Relaxed structures: Cd5HgS3Te3

In Cd5HgS3Te3, every Cd atom was replaced by Mg, Zn or Pb. Each began in the structure of Cd5HgS3Te3, and the atoms and the lattice relaxed within its symmetry.

Cd5HgS3Te3 (P3m1), relaxed in r2SCAN (VASP):
{"group": "P3m1", "cell": {"a": 4.405, "c": 21.623}, "sites": [["Cd", "1a", 0, 0, 0.1686], ["Cd", "1a", 0, 0, 0.8364], ["Cd", "1c", "2/3", "1/3", 0.3526], ["Cd", "1c", "2/3", "1/3", 0.6531], ["Cd", "1c", "2/3", "1/3", 0.9858], ["Hg", "1a", 0, 0, 0.5027], ["S", "1a", 0, 0, 0.3831], ["S", "1c", "2/3", "1/3", 0.5353], ["S", "1c", "2/3", "1/3", 0.8683], ["Te", "1a", 0, 0, 0.0382], ["Te", "1a", 0, 0, 0.7052], ["Te", "1c", "2/3", "1/3", 0.2207]]}

Cd5HgS3Te3 (P3m1), relaxed in PBE (GPAW):
{"group": "P3m1", "cell": {"a": 4.431, "c": 21.802}, "sites": [["Cd", "1a", 0, 0, 0.1681], ["Cd", "1a", 0, 0, 0.8363], ["Cd", "1c", "2/3", "1/3", 0.3515], ["Cd", "1c", "2/3", "1/3", 0.6539], ["Cd", "1c", "2/3", "1/3", 0.9859], ["Hg", "1a", 0, 0, 0.5028], ["S", "1a", 0, 0, 0.3826], ["S", "1c", "2/3", "1/3", 0.5365], ["S", "1c", "2/3", "1/3", 0.8688], ["Te", "1a", 0, 0, 0.0381], ["Te", "1a", 0, 0, 0.7056], ["Te", "1c", "2/3", "1/3", 0.2198]]}

Cd5HgS3Te3 (P3m1), relaxed in MS2 (VASP):
{"group": "P3m1", "cell": {"a": 4.384, "c": 21.539}, "sites": [["Cd", "1a", 0, 0, 0.1682], ["Cd", "1a", 0, 0, 0.8362], ["Cd", "1c", "2/3", "1/3", 0.3518], ["Cd", "1c", "2/3", "1/3", 0.6538], ["Cd", "1c", "2/3", "1/3", 0.9862], ["Hg", "1a", 0, 0, 0.5032], ["S", "1a", 0, 0, 0.3829], ["S", "1c", "2/3", "1/3", 0.5355], ["S", "1c", "2/3", "1/3", 0.8685], ["Te", "1a", 0, 0, 0.0383], ["Te", "1a", 0, 0, 0.7054], ["Te", "1c", "2/3", "1/3", 0.2201]]}

Cd5HgS3Te3 (P3m1), relaxed in LDA (SIESTA):
{"group": "P3m1", "cell": {"a": 4.316, "c": 21.236}, "sites": [["Cd", "1a", 0, 0, 0.1684], ["Cd", "1a", 0, 0, 0.8364], ["Cd", "1c", "2/3", "1/3", 0.3535], ["Cd", "1c", "2/3", "1/3", 0.6521], ["Cd", "1c", "2/3", "1/3", 0.9846], ["Hg", "1a", 0, 0, 0.5044], ["S", "1a", 0, 0, 0.3839], ["S", "1c", "2/3", "1/3", 0.5346], ["S", "1c", "2/3", "1/3", 0.8674], ["Te", "1a", 0, 0, 0.0381], ["Te", "1a", 0, 0, 0.705], ["Te", "1c", "2/3", "1/3", 0.2214]]}

Mg5HgS3Te3 (P3m1), relaxed in PBEsol (Quantum ESPRESSO):
{"group": "P3m1", "cell": {"a": 4.301, "c": 21.011}, "sites": [["Hg", "1a", 0, 0, 0.5019], ["Mg", "1a", 0, 0, 0.1687], ["Mg", "1a", 0, 0, 0.8396], ["Mg", "1c", "2/3", "1/3", 0.3543], ["Mg", "1c", "2/3", "1/3", 0.654], ["Mg", "1c", "2/3", "1/3", 0.983], ["S", "1a", 0, 0, 0.3801], ["S", "1c", "2/3", "1/3", 0.5371], ["S", "1c", "2/3", "1/3", 0.8672], ["Te", "1a", 0, 0, 0.036], ["Te", "1a", 0, 0, 0.7067], ["Te", "1c", "2/3", "1/3", 0.2213]]}

Mg5HgS3Te3 (P3m1), relaxed in PBE (GPAW):
{"group": "P3m1", "cell": {"a": 4.349, "c": 21.264}, "sites": [["Hg", "1a", 0, 0, 0.5016], ["Mg", "1a", 0, 0, 0.168], ["Mg", "1a", 0, 0, 0.8398], ["Mg", "1c", "2/3", "1/3", 0.3524], ["Mg", "1c", "2/3", "1/3", 0.6554], ["Mg", "1c", "2/3", "1/3", 0.9834], ["S", "1a", 0, 0, 0.3792], ["S", "1c", "2/3", "1/3", 0.5391], ["S", "1c", "2/3", "1/3", 0.8681], ["Te", "1a", 0, 0, 0.0358], ["Te", "1a", 0, 0, 0.7074], ["Te", "1c", "2/3", "1/3", 0.2198]]}

Mg5HgS3Te3 (P3m1), relaxed in LDA (SIESTA):
{"group": "P3m1", "cell": {"a": 4.295, "c": 20.796}, "sites": [["Hg", "1a", 0, 0, 0.5034], ["Mg", "1a", 0, 0, 0.1695], ["Mg", "1a", 0, 0, 0.8392], ["Mg", "1c", "2/3", "1/3", 0.3555], ["Mg", "1c", "2/3", "1/3", 0.6532], ["Mg", "1c", "2/3", "1/3", 0.9832], ["S", "1a", 0, 0, 0.381], ["S", "1c", "2/3", "1/3", 0.5357], ["S", "1c", "2/3", "1/3", 0.8663], ["Te", "1a", 0, 0, 0.0358], ["Te", "1a", 0, 0, 0.7055], ["Te", "1c", "2/3", "1/3", 0.2218]]}

Zn5HgS3Te3 (P3m1), relaxed in PBEsol (Quantum ESPRESSO):
{"group": "P3m1", "cell": {"a": 4.099, "c": 20.223}, "sites": [["Hg", "1a", 0, 0, 0.5008], ["S", "1a", 0, 0, 0.3752], ["S", "1c", "2/3", "1/3", 0.5461], ["S", "1c", "2/3", "1/3", 0.8711], ["Te", "1a", 0, 0, 0.0361], ["Te", "1a", 0, 0, 0.7102], ["Te", "1c", "2/3", "1/3", 0.2147], ["Zn", "1a", 0, 0, 0.1649], ["Zn", "1a", 0, 0, 0.8403], ["Zn", "1c", "2/3", "1/3", 0.3451], ["Zn", "1c", "2/3", "1/3", 0.6601], ["Zn", "1c", "2/3", "1/3", 0.9854]]}

Zn5HgS3Te3 (P3m1), relaxed in PBE (GPAW):
{"group": "P3m1", "cell": {"a": 4.173, "c": 20.548}, "sites": [["Hg", "1a", 0, 0, 0.501], ["S", "1a", 0, 0, 0.3748], ["S", "1c", "2/3", "1/3", 0.547], ["S", "1c", "2/3", "1/3", 0.8717], ["Te", "1a", 0, 0, 0.0359], ["Te", "1a", 0, 0, 0.7102], ["Te", "1c", "2/3", "1/3", 0.2136], ["Zn", "1a", 0, 0, 0.1648], ["Zn", "1a", 0, 0, 0.8399], ["Zn", "1c", "2/3", "1/3", 0.3436], ["Zn", "1c", "2/3", "1/3", 0.6612], ["Zn", "1c", "2/3", "1/3", 0.9863]]}

Zn5HgS3Te3 (P3m1), relaxed in LDA (SIESTA):
{"group": "P3m1", "cell": {"a": 4.087, "c": 20.144}, "sites": [["Hg", "1a", 0, 0, 0.5017], ["S", "1a", 0, 0, 0.3762], ["S", "1c", "2/3", "1/3", 0.5451], ["S", "1c", "2/3", "1/3", 0.8701], ["Te", "1a", 0, 0, 0.0358], ["Te", "1a", 0, 0, 0.7098], ["Te", "1c", "2/3", "1/3", 0.2155], ["Zn", "1a", 0, 0, 0.1652], ["Zn", "1a", 0, 0, 0.8405], ["Zn", "1c", "2/3", "1/3", 0.3463], ["Zn", "1c", "2/3", "1/3", 0.6593], ["Zn", "1c", "2/3", "1/3", 0.9845]]}

Pb5HgS3Te3 (P3m1), unstable to distortion according to a learned potential, relaxed in PBEsol (Quantum ESPRESSO):
{"group": "P3m1", "cell": {"a": 4.295, "c": 27.348}, "sites": [["Hg", "1a", 0, 0, 0.5008], ["Pb", "1a", 0, 0, 0.1724], ["Pb", "1a", 0, 0, 0.8236], ["Pb", "1c", "2/3", "1/3", 0.3582], ["Pb", "1c", "2/3", "1/3", 0.6382], ["Pb", "1c", "2/3", "1/3", 0.9841], ["S", "1a", 0, 0, 0.4014], ["S", "1c", "2/3", "1/3", 0.522], ["S", "1c", "2/3", "1/3", 0.8678], ["Te", "1a", 0, 0, 0.0464], ["Te", "1a", 0, 0, 0.7008], ["Te", "1c", "2/3", "1/3", 0.2343]]}

Pb5HgS3Te3 (P3m1), unstable to distortion according to a learned potential, relaxed in PBE (GPAW):
{"group": "P3m1", "cell": {"a": 4.398, "c": 27.835}, "sites": [["Hg", "1a", 0, 0, 0.5003], ["Pb", "1a", 0, 0, 0.1732], ["Pb", "1a", 0, 0, 0.8247], ["Pb", "1c", "2/3", "1/3", 0.3584], ["Pb", "1c", "2/3", "1/3", 0.6397], ["Pb", "1c", "2/3", "1/3", 0.9852], ["S", "1a", 0, 0, 0.3997], ["S", "1c", "2/3", "1/3", 0.5216], ["S", "1c", "2/3", "1/3", 0.8672], ["Te", "1a", 0, 0, 0.0457], ["Te", "1a", 0, 0, 0.7007], ["Te", "1c", "2/3", "1/3", 0.2335]]}

Pb5HgS3Te3 (P3m1), unstable to distortion according to a learned potential, relaxed in MS2 (VASP):
{"group": "P3m1", "cell": {"a": 4.292, "c": 27.995}, "sites": [["Hg", "1a", 0, 0, 0.501], ["Pb", "1a", 0, 0, 0.1728], ["Pb", "1a", 0, 0, 0.8234], ["Pb", "1c", "2/3", "1/3", 0.3578], ["Pb", "1c", "2/3", "1/3", 0.6388], ["Pb", "1c", "2/3", "1/3", 0.9854], ["S", "1a", 0, 0, 0.4012], ["S", "1c", "2/3", "1/3", 0.5212], ["S", "1c", "2/3", "1/3", 0.8677], ["Te", "1a", 0, 0, 0.0466], ["Te", "1a", 0, 0, 0.7003], ["Te", "1c", "2/3", "1/3", 0.2337]]}

Pb5HgS3Te3 (P3m1), unstable to distortion according to a learned potential, relaxed in LDA (SIESTA):
{"group": "P3m1", "cell": {"a": 4.293, "c": 26.889}, "sites": [["Hg", "1a", 0, 0, 0.501], ["Pb", "1a", 0, 0, 0.1717], ["Pb", "1a", 0, 0, 0.823], ["Pb", "1c", "2/3", "1/3", 0.3581], ["Pb", "1c", "2/3", "1/3", 0.6368], ["Pb", "1c", "2/3", "1/3", 0.9832], ["S", "1a", 0, 0, 0.4027], ["S", "1c", "2/3", "1/3", 0.5223], ["S", "1c", "2/3", "1/3", 0.8686], ["Te", "1a", 0, 0, 0.0468], ["Te", "1a", 0, 0, 0.7009], ["Te", "1c", "2/3", "1/3", 0.2349]]}

Zn5HgS3Te3 (P3m1), held on the lattice of Cd5HgS3Te3, relaxed in r2SCAN (VASP):
{"group": "P3m1", "cell": {"a": 4.405, "c": 21.625}, "sites": [["Hg", "1a", 0, 0, 0.5026], ["S", "1a", 0, 0, 0.3769], ["S", "1c", "2/3", "1/3", 0.5475], ["S", "1c", "2/3", "1/3", 0.8735], ["Te", "1a", 0, 0, 0.035], ["Te", "1a", 0, 0, 0.7083], ["Te", "1c", "2/3", "1/3", 0.2126], ["Zn", "1a", 0, 0, 0.1656], ["Zn", "1a", 0, 0, 0.8384], ["Zn", "1c", "2/3", "1/3", 0.3426], ["Zn", "1c", "2/3", "1/3", 0.6605], ["Zn", "1c", "2/3", "1/3", 0.9866]]}

Zn5HgS3Te3 (P3m1), held on the lattice of Cd5HgS3Te3, relaxed in PBEsol (Quantum ESPRESSO):
{"group": "P3m1", "cell": {"a": 4.361, "c": 21.484}, "sites": [["Hg", "1a", 0, 0, 0.5035], ["S", "1a", 0, 0, 0.3778], ["S", "1c", "2/3", "1/3", 0.5472], ["S", "1c", "2/3", "1/3", 0.8728], ["Te", "1a", 0, 0, 0.0347], ["Te", "1a", 0, 0, 0.7082], ["Te", "1c", "2/3", "1/3", 0.2127], ["Zn", "1a", 0, 0, 0.1653], ["Zn", "1a", 0, 0, 0.8382], ["Zn", "1c", "2/3", "1/3", 0.3442], ["Zn", "1c", "2/3", "1/3", 0.66], ["Zn", "1c", "2/3", "1/3", 0.9854]]}

Zn5HgS3Te3 (P3m1), held on the lattice of Cd5HgS3Te3, relaxed in PBE (GPAW):
{"group": "P3m1", "cell": {"a": 4.431, "c": 21.805}, "sites": [["Hg", "1a", 0, 0, 0.5035], ["S", "1a", 0, 0, 0.3772], ["S", "1c", "2/3", "1/3", 0.5482], ["S", "1c", "2/3", "1/3", 0.8731], ["Te", "1a", 0, 0, 0.0345], ["Te", "1a", 0, 0, 0.7086], ["Te", "1c", "2/3", "1/3", 0.212], ["Zn", "1a", 0, 0, 0.1651], ["Zn", "1a", 0, 0, 0.838], ["Zn", "1c", "2/3", "1/3", 0.3432], ["Zn", "1c", "2/3", "1/3", 0.661], ["Zn", "1c", "2/3", "1/3", 0.9856]]}

Zn5HgS3Te3 (P3m1), held on the lattice of Cd5HgS3Te3, relaxed in LDA (SIESTA):
{"group": "P3m1", "cell": {"a": 4.316, "c": 21.235}, "sites": [["Hg", "1a", 0, 0, 0.5043], ["S", "1a", 0, 0, 0.3791], ["S", "1c", "2/3", "1/3", 0.5452], ["S", "1c", "2/3", "1/3", 0.8714], ["Te", "1a", 0, 0, 0.0346], ["Te", "1a", 0, 0, 0.7074], ["Te", "1c", "2/3", "1/3", 0.2141], ["Zn", "1a", 0, 0, 0.1657], ["Zn", "1a", 0, 0, 0.8386], ["Zn", "1c", "2/3", "1/3", 0.3465], ["Zn", "1c", "2/3", "1/3", 0.6586], ["Zn", "1c", "2/3", "1/3", 0.9844]]}
